Crystal record: Co22InB6 (Fm-3m)

The starting structure is Materials Project mp-1194097.

VASP relaxed the atoms and the lattice in PBE, with PBE PAW potentials (B, Co, In_d), a 520 eV cutoff, Gaussian smearing of 0.1 eV and 5×5×5 k-points along the computed cell's own vectors. The spins are collinear and spin–orbit coupling is left out, so no moment has an orbital part. An atom's moment is the part within a sphere round it, so the atoms' moments needn't add up to the cell's. In a test, such moments on V to Ni lay typically 0.2 to 0.4 μB from measured ordered moments.

Computing times, on virtual CPUs of a shared server
Method | k-points | Work | Runs | Total CPU time
PBE (VASP) | 5×5×5 | 1 cell of 29 atoms, relaxed | 2 | 91 min
A total includes any relaxation, mostly from another method's geometry, and further runs for band edges, spin states, other properties or references, whose cells and meshes can differ.

The PBE formation energy is against the pure elements, each relaxed by the same method, and has no fitted corrections. In a test on known compounds, such values lay typically 0.05 eV per atom from measured enthalpies, and over 0.18 in one case of ten. It doesn't show whether the crystal is stable against other compounds.

Property | Method and value
Net spin moment of the 29-atom cell | PBE gives 26.64 μB
Formation energy | PBE gives −0.105 eV/atom
Volume | PBE gives 9.98 Å³ per atom

In PBE the state given has parallel spins, and no gap or one of under 0.1 eV. Its spins started with sizes of 2.5 μB on Co. The crystal was relaxed from a start with parallel spins. No other order was tried, so the true one is left open. The relaxation kept the symmetry of the atoms and their starting spins. Any distortions of under 0.02 Å were then averaged out.

The crystal is cubic (Fm-3m). Its 29-atom cell in JSON:
{"lattice_angstrom": [[0.0, 5.2504, 5.2504], [5.2504, 0.0, 5.2504], [5.2504, 5.2504, 0.0]], "species": ["B", "B", "B", "B", "B", "B", "Co", "Co", "Co", "Co", "Co", "Co", "Co", "Co", "Co", "Co", "Co", "Co", "Co", "Co", "Co", "Co", "Co", "Co", "Co", "Co", "Co", "Co", "In"], "fractional": [[0.7223, 0.7223, 0.2777], [0.2777, 0.7223, 0.2777], [0.7223, 0.2777, 0.2777], [0.2777, 0.2777, 0.7223], [0.7223, 0.2777, 0.7223], [0.2777, 0.7223, 0.7223], [0.75, 0.75, 0.75], [0.25, 0.25, 0.25], [0.6193, 0.6193, 0.1421], [0.6193, 0.1421, 0.6193], [0.1421, 0.6193, 0.6193], [0.6193, 0.6193, 0.6193], [0.3807, 0.3807, 0.8579], [0.3807, 0.8579, 0.3807], [0.8579, 0.3807, 0.3807], [0.3807, 0.3807, 0.3807], [0.0, 0.0, 0.3462], [0.6538, 0.0, 0.3462], [0.0, 0.6538, 0.3462], [0.6538, 0.3462, 0.0], [0.0, 0.3462, 0.0], [0.0, 0.3462, 0.6538], [0.3462, 0.6538, 0.0], [0.3462, 0.0, 0.6538], [0.3462, 0.0, 0.0], [0.0, 0.0, 0.6538], [0.0, 0.6538, 0.0], [0.6538, 0.0, 0.0], [0.0, 0.0, 0.0]]}

Spin moments in μB, in the same order of atoms:
PBE: −0.08 −0.08 −0.08 −0.08 −0.08 −0.08 1.97 1.97 1.01 1.01 1.01 1.01 1.01 1.01 1.01 1.01 1.30 1.30 1.30 1.30 1.30 1.30 1.30 1.30 1.30 1.30 1.30 1.30 −0.07